Relaxed structures: Tl2Ga2SeTe3

In Tl2Ga2SeTe3, a fraction x of the Te atoms was replaced by S. Every composition used one cell of 16 atoms with 6 of these sites, and the atoms and the lattice relaxed.

Tl2Ga2SeTe3 (Pma2), relaxed in PBEsol (GPAW):
{"group": "Pma2", "cell": {"a": 6.657, "b": 8.267, "c": 8.249}, "sites": [["Ga", "2a", 0, 0, 0.5101], ["Ga", "2b", 0, 0.5, 0.007], ["Se", "2c", 0.25, 0.8445, 0.6665], ["Te", "2c", 0.25, 0.1758, 0.3315], ["Te", "2c", 0.25, 0.3251, 0.8286], ["Te", "2c", 0.25, 0.678, 0.1815], ["Tl", "2a", 0, 0, 0.9953], ["Tl", "2b", 0, 0.5, 0.51]]}
